Relaxed structures: CuInS2

In CuInS2, one S atom in 14 (next to 1 Cu and 3 In) was replaced by N, P or Cl. All runs used one cell of 28 atoms, in which the atoms and the lattice relaxed.

CuInS2 (R3m), relaxed in N12 (VASP):
{"group": "R3m", "cell": {"a": 3.895, "c": 19.047}, "sites": [["Cu", "3a", 0, 0, 0.0002], ["In", "3a", 0, 0, 0.4806], ["S", "3a", 0, 0, 0.3561], ["S", "3a", 0, 0, 0.8734]]}

CuInS2 (R3m), relaxed in r2SCAN+SOC (our DFT code):
{"group": "R3m", "cell": {"a": 3.918, "c": 19.168}, "sites": [["Cu", "3a", 0, 0, 0.9996], ["In", "3a", 0, 0, 0.4807], ["S", "3a", 0, 0, 0.3556], ["S", "3a", 0, 0, 0.8744]]}

N substituting for S (next to 1 Cu and 3 In) in CuInS2 (R3m), 1 in 14, relaxed in r2SCAN (our DFT code):
{"group": "R3", "cell": {"a": 10.238, "c": 18.996}, "sites": [["Cu", "3a", 0, 0, 0.975], ["Cu", "9b", 0.0475, 0.2373, 0.6686], ["Cu", "9b", 0.142, 0.7152, 0.0012], ["In", "3a", 0, 0, 0.4822], ["In", "9b", 0.0527, 0.2398, 0.1453], ["In", "9b", 0.1651, 0.7082, 0.4889], ["N", "3a", 0, 0, 0.8661], ["S", "3a", 0, 0, 0.3558], ["S", "9b", 0.0458, 0.232, 0.0184], ["S", "9b", 0.0488, 0.2408, 0.5409], ["S", "9b", 0.1427, 0.7149, 0.3607], ["S", "9b", 0.1444, 0.7183, 0.8736]]}

N substituting for S (next to 1 Cu and 3 In) in CuInS2 (R3m), 1 in 14, relaxed in PBEsol (our DFT code):
{"group": "R3", "cell": {"a": 10.149, "c": 18.878}, "sites": [["Cu", "3a", 0, 0, 0.9749], ["Cu", "9b", 0.0476, 0.2373, 0.6677], ["Cu", "9b", 0.1422, 0.7154, 0.0003], ["In", "3a", 0, 0, 0.4822], ["In", "9b", 0.0525, 0.24, 0.1453], ["In", "9b", 0.1645, 0.7082, 0.4888], ["N", "3a", 0, 0, 0.8675], ["S", "3a", 0, 0, 0.3549], ["S", "9b", 0.0455, 0.2316, 0.0175], ["S", "9b", 0.0489, 0.2408, 0.5427], ["S", "9b", 0.1426, 0.7149, 0.3599], ["S", "9b", 0.1444, 0.7181, 0.8753]]}

N substituting for S (next to 1 Cu and 3 In) in CuInS2 (R3m), 1 in 14, relaxed in N12 (VASP):
{"group": "R3", "cell": {"a": 10.175, "c": 18.893}, "sites": [["Cu", "3a", 0, 0, 0.0234], ["Cu", "9b", 0.0481, 0.8088, 0.6657], ["Cu", "9b", 0.1437, 0.4292, 0.9969], ["In", "3a", 0, 0, 0.5177], ["In", "9b", 0.042, 0.8318, 0.1782], ["In", "9b", 0.1456, 0.427, 0.5213], ["N", "3a", 0, 0, 0.134], ["S", "3a", 0, 0, 0.6436], ["S", "9b", 0.0484, 0.8095, 0.3056], ["S", "9b", 0.0513, 0.8107, 0.7944], ["S", "9b", 0.1412, 0.426, 0.1268], ["S", "9b", 0.1469, 0.4339, 0.6475]]}

N substituting for S (next to 1 Cu and 3 In) in CuInS2 (R3m), 1 in 14, relaxed in r2SCAN+SOC (our DFT code):
{"group": "R3", "cell": {"a": 10.237, "c": 18.994}, "sites": [["Cu", "3a", 0, 0, 0.975], ["Cu", "9b", 0.0476, 0.2373, 0.6686], ["Cu", "9b", 0.142, 0.7152, 0.0013], ["In", "3a", 0, 0, 0.4822], ["In", "9b", 0.0527, 0.2398, 0.1453], ["In", "9b", 0.1651, 0.7082, 0.4889], ["N", "3a", 0, 0, 0.8661], ["S", "3a", 0, 0, 0.3558], ["S", "9b", 0.0458, 0.232, 0.0184], ["S", "9b", 0.0488, 0.2408, 0.5409], ["S", "9b", 0.1427, 0.7149, 0.3608], ["S", "9b", 0.1444, 0.7183, 0.8735]]}

N substituting for S (next to 1 Cu and 3 In) in CuInS2 (R3m), 1 in 14, relaxed in HSE06 (our DFT code):
{"group": "R3", "cell": {"a": 10.282, "c": 19.081}, "sites": [["Cu", "3a", 0, 0, 0.0254], ["Cu", "9b", 0.0489, 0.8089, 0.6626], ["Cu", "9b", 0.1433, 0.4296, 0.9955], ["In", "3a", 0, 0, 0.5183], ["In", "9b", 0.0414, 0.8319, 0.1786], ["In", "9b", 0.1469, 0.4271, 0.5219], ["N", "3a", 0, 0, 0.1371], ["S", "3a", 0, 0, 0.6433], ["S", "9b", 0.0476, 0.8091, 0.305], ["S", "9b", 0.0523, 0.8116, 0.7954], ["S", "9b", 0.1407, 0.4256, 0.1282], ["S", "9b", 0.147, 0.4348, 0.6473]]}

P substituting for S (next to 1 Cu and 3 In) in CuInS2 (R3m), 1 in 14, relaxed in r2SCAN (our DFT code):
{"group": "R3", "cell": {"a": 10.341, "c": 19.302}, "sites": [["Cu", "3a", 0, 0, 0.0032], ["Cu", "9b", 0.0499, 0.8109, 0.6666], ["Cu", "9b", 0.1445, 0.4304, 0.9997], ["In", "3a", 0, 0, 0.5201], ["In", "9b", 0.0456, 0.8183, 0.1854], ["In", "9b", 0.1414, 0.4277, 0.5183], ["P", "3a", 0, 0, 0.1207], ["S", "3a", 0, 0, 0.6452], ["S", "9b", 0.0461, 0.8089, 0.7943], ["S", "9b", 0.0483, 0.8074, 0.3113], ["S", "9b", 0.1413, 0.4285, 0.6433], ["S", "9b", 0.145, 0.4305, 0.1273]]}

P substituting for S (next to 1 Cu and 3 In) in CuInS2 (R3m), 1 in 14, relaxed in PBEsol (our DFT code):
{"group": "R3", "cell": {"a": 10.246, "c": 19.174}, "sites": [["Cu", "3a", 0, 0, 0.9985], ["Cu", "9b", 0.0474, 0.2363, 0.6654], ["Cu", "9b", 0.1443, 0.7165, 0.9983], ["In", "3a", 0, 0, 0.4801], ["In", "9b", 0.0467, 0.2391, 0.1485], ["In", "9b", 0.1516, 0.7123, 0.4813], ["P", "3a", 0, 0, 0.8809], ["S", "3a", 0, 0, 0.3541], ["S", "9b", 0.0463, 0.2385, 0.0225], ["S", "9b", 0.0484, 0.2364, 0.5414], ["S", "9b", 0.1408, 0.7149, 0.3545], ["S", "9b", 0.1419, 0.7126, 0.8742]]}

P substituting for S (next to 1 Cu and 3 In) in CuInS2 (R3m), 1 in 14, relaxed in N12 (VASP):
{"group": "R3", "cell": {"a": 10.269, "c": 19.217}, "sites": [["Cu", "3a", 0, 0, 0.9965], ["Cu", "9b", 0.0475, 0.2363, 0.6683], ["Cu", "9b", 0.1441, 0.7164, 0.0012], ["In", "3a", 0, 0, 0.4799], ["In", "9b", 0.0469, 0.2387, 0.148], ["In", "9b", 0.1521, 0.7121, 0.4811], ["P", "3a", 0, 0, 0.8788], ["S", "3a", 0, 0, 0.3556], ["S", "9b", 0.0462, 0.238, 0.0238], ["S", "9b", 0.0478, 0.2364, 0.5378], ["S", "9b", 0.141, 0.715, 0.3559], ["S", "9b", 0.1421, 0.7126, 0.8709]]}

P substituting for S (next to 1 Cu and 3 In) in CuInS2 (R3m), 1 in 14, relaxed in r2SCAN+SOC (our DFT code):
{"group": "R3", "cell": {"a": 10.34, "c": 19.3}, "sites": [["Cu", "3a", 0, 0, 0.0033], ["Cu", "9b", 0.05, 0.8109, 0.6666], ["Cu", "9b", 0.1445, 0.4304, 0.9997], ["In", "3a", 0, 0, 0.5201], ["In", "9b", 0.0456, 0.8183, 0.1854], ["In", "9b", 0.1414, 0.4277, 0.5184], ["P", "3a", 0, 0, 0.1208], ["S", "3a", 0, 0, 0.6452], ["S", "9b", 0.0461, 0.8089, 0.7943], ["S", "9b", 0.0482, 0.8074, 0.3113], ["S", "9b", 0.1413, 0.4285, 0.6433], ["S", "9b", 0.145, 0.4305, 0.1274]]}

P substituting for S (next to 1 Cu and 3 In) in CuInS2 (R3m), 1 in 14, relaxed in HSE06 (our DFT code):
{"group": "R3", "cell": {"a": 10.402, "c": 19.463}, "sites": [["Cu", "3a", 0, 0, 0.9964], ["Cu", "9b", 0.0472, 0.2362, 0.6699], ["Cu", "9b", 0.1441, 0.7165, 0.003], ["In", "3a", 0, 0, 0.4793], ["In", "9b", 0.0471, 0.2385, 0.1475], ["In", "9b", 0.1517, 0.7124, 0.4811], ["P", "3a", 0, 0, 0.8774], ["S", "3a", 0, 0, 0.3558], ["S", "9b", 0.0461, 0.2378, 0.0242], ["S", "9b", 0.0473, 0.2361, 0.5361], ["S", "9b", 0.1408, 0.7148, 0.3566], ["S", "9b", 0.1424, 0.7128, 0.8694]]}

Cl substituting for S (next to 1 Cu and 3 In) in CuInS2 (R3m), 1 in 14, relaxed in r2SCAN (our DFT code):
{"group": "R3", "cell": {"a": 10.45, "c": 19.281}, "sites": [["Cl", "3a", 0, 0, 0.1362], ["Cu", "3a", 0, 0, 0.9794], ["Cu", "9b", 0.0448, 0.8076, 0.6661], ["Cu", "9b", 0.1408, 0.4252, 0.0021], ["In", "3a", 0, 0, 0.5174], ["In", "9b", 0.0517, 0.7929, 0.1907], ["In", "9b", 0.1432, 0.4318, 0.5178], ["S", "3a", 0, 0, 0.6428], ["S", "9b", 0.0467, 0.8089, 0.791], ["S", "9b", 0.0474, 0.8125, 0.3143], ["S", "9b", 0.1404, 0.4277, 0.1258], ["S", "9b", 0.1438, 0.428, 0.643]]}

Cl substituting for S (next to 1 Cu and 3 In) in CuInS2 (R3m), 1 in 14, relaxed in PBEsol (our DFT code):
{"group": "R3", "cell": {"a": 10.342, "c": 19.153}, "sites": [["Cl", "3a", 0, 0, 0.8653], ["Cu", "3a", 0, 0, 0.0207], ["Cu", "9b", 0.0489, 0.2414, 0.6641], ["Cu", "9b", 0.141, 0.7117, 0.0001], ["In", "3a", 0, 0, 0.4823], ["In", "9b", 0.045, 0.2345, 0.1488], ["In", "9b", 0.126, 0.7184, 0.4758], ["S", "3a", 0, 0, 0.356], ["S", "9b", 0.0456, 0.2388, 0.5424], ["S", "9b", 0.0492, 0.2388, 0.0227], ["S", "9b", 0.1424, 0.7137, 0.8775], ["S", "9b", 0.1458, 0.7141, 0.3513]]}

Cl substituting for S (next to 1 Cu and 3 In) in CuInS2 (R3m), 1 in 14, relaxed in N12 (VASP):
{"group": "R3", "cell": {"a": 10.395, "c": 19.179}, "sites": [["Cl", "3a", 0, 0, 0.862], ["Cu", "3a", 0, 0, 0.0221], ["Cu", "9b", 0.049, 0.2412, 0.6647], ["Cu", "9b", 0.1412, 0.7122, 0.0018], ["In", "3a", 0, 0, 0.4823], ["In", "9b", 0.0448, 0.2347, 0.1491], ["In", "9b", 0.125, 0.7188, 0.4755], ["S", "3a", 0, 0, 0.3577], ["S", "9b", 0.0458, 0.2385, 0.5397], ["S", "9b", 0.0486, 0.2386, 0.0247], ["S", "9b", 0.1422, 0.7134, 0.8746], ["S", "9b", 0.1456, 0.7142, 0.3527]]}

Cl substituting for S (next to 1 Cu and 3 In) in CuInS2 (R3m), 1 in 14, relaxed in r2SCAN+SOC (our DFT code):
{"group": "R3", "cell": {"a": 10.449, "c": 19.277}, "sites": [["Cl", "3a", 0, 0, 0.8638], ["Cu", "3a", 0, 0, 0.0207], ["Cu", "9b", 0.049, 0.2415, 0.6646], ["Cu", "9b", 0.1409, 0.7115, 0.0005], ["In", "3a", 0, 0, 0.4825], ["In", "9b", 0.0447, 0.2349, 0.1489], ["In", "9b", 0.1262, 0.7184, 0.476], ["S", "3a", 0, 0, 0.3572], ["S", "9b", 0.046, 0.2389, 0.5408], ["S", "9b", 0.0492, 0.2387, 0.0237], ["S", "9b", 0.1422, 0.7134, 0.8756], ["S", "9b", 0.1458, 0.7141, 0.3524]]}
